Relaxed structures: GeSi3O8

Biaxial strain was applied to GeSi3O8 in the (001) plane. Positive strain is tensile. Indices refer to the conventional cell of the ordered crystal (Immm). On the tetragonal axes of the simpler crystal in which Si and Ge aren't told apart, (001) is of the type {110}. The atoms and the rest of the lattice relaxed, so that the only stress is the imposed one.

GeSi3O8 (Immm), +2.25% biaxial strain in the (001) plane, relaxed in PBEsol (Quantum ESPRESSO):
{"group": "Immm", "cell": {"a": 5.588, "b": 6.004, "c": 6.13}, "sites": [["Ge", "2d", 0, 0.5, 0], ["O", "4g", 0, 0.1872, 0], ["O", "4h", 0, 0.3092, 0.5], ["O", "8m", 0.2387, 0, 0.303], ["Si", "2c", 0, 0, 0.5], ["Si", "4e", 0.2493, 0, 0]]}

GeSi3O8 (Immm), +2.25% biaxial strain in the (001) plane, other dimensions held, relaxed in PBEsol (Quantum ESPRESSO):
{"group": "Immm", "cell": {"a": 5.588, "b": 6.043, "c": 6.13}, "sites": [["Ge", "2d", 0, 0.5, 0], ["O", "4g", 0, 0.1869, 0], ["O", "4h", 0, 0.3097, 0.5], ["O", "8m", 0.2386, 0, 0.3033], ["Si", "2c", 0, 0, 0.5], ["Si", "4e", 0.2493, 0, 0]]}
